Computed properties of Co4PdFe (Pmm2)

Co4PdFe was modelled from Co4PtNi (Pmm2; itself made from Co by substitution) by replacing Ni by Fe, then replacing Pt by Pd.

How was it computed?
PBEsol: plane-wave DFT (VASP), gave the structure
HSE06: hybrid DFT (our DFT code), at the PBEsol geometry

Computing times, on virtual CPUs of a shared AMD EPYC server
Method | k-points | One run
PBEsol (VASP) | 14×11×5 | not given
LAK (VASP) | 14×11×5 | not given
HSE06 (our DFT code) | 11×9×4 | 2.4 min on 8 CPUs
PBEsol+DMFT (w2dynamics) | 16×12×6 | not given
One run is the wall time to compute the 6-atom cell from scratch, at fixed geometry with those k-points, plus any analysis of its bands, orbitals and charges, which differs between methods. DMFT's k-points and times are for primitive cells, which can have fewer atoms, and one run covers its bands and all the iterations of its loop.

In a related crystal, the magnetocrystalline anisotropy (positive for an easy axis) still moved with levels on about a quarter more k-points along each axis than its usual fine mesh. The anisotropy is the energy with the spins across an axis, as a mean over such directions, less that with them along it. Here that axis is the orthorhombic axis of 7.69 Å. It is the spin-orbit part alone, with no dipolar or shape energy, for a perfectly ordered crystal at 0 K, from the magnetic force theorem on a finer k-mesh than the one listed (in the first method, 25×19×9). In tests on 17 metals, PBEsol gave the measured sign for 16, but came within a factor of two for only 10. HSE06 tends to make a metal's bands too wide and its moments too large, so a GGA is often nearer to measurement. Bulk Co4PdFe was computed with parallel spins. At its relaxed geometry under PBEsol, the lower of two antiparallel starts ends within 15 meV per magnetic atom, so the true order is left open.

Where are the atoms?
Orthorhombic, Pmm2 (No. 25), with a = 2.552 Å, b = 3.469 Å, c = 7.693 Å
Co 1a (0, 0, 0.987), 1d (1/2, 1/2, 0.524), 1a (0, 0, 0.674), 1d (1/2, 1/2, 0.832)
Fe 1d (1/2, 1/2, 0.148)
Pd 1a (0, 0, 0.335)

What does the calculation predict?
Method | Formation energy (eV/atom) | Spin moment per atom (μB) | Volume per atom (Å³) | Magnetocrystalline anisotropy (positive for an easy axis), in meV/atom
PBEsol | 0.043 | 1.61 | 11.35 | 0.006
HSE06 | n/a | 1.86 | n/a | n/a

It has no band gap in PBEsol, and the states at the Fermi level are mainly Co d. It has none in HSE06 either. r2SCAN in our DFT code has no result, as it relaxes the crystal to another structure. Dynamical mean-field theory (PBEsol+DMFT in w2dynamics; U = 7.3 eV and J = 0.88 eV on Co d; U = 6.6 eV and J = 0.82 eV on Fe d; U = 5.1 eV and J = 0.7 eV on Pd d) describes the paramagnet at 600 K. Such results depend on U and J. The paramagnet is a metal whose carriers scatter off the localised d electrons of Fe, so no mass enhancement is given. It has unscreened d moments of up to 2.3 μB.

What is known of its stability?
At 0 K, PBEsol in our DFT code finds no imaginary vibration at the zone centre. In PBEsol it is unstable against its elements.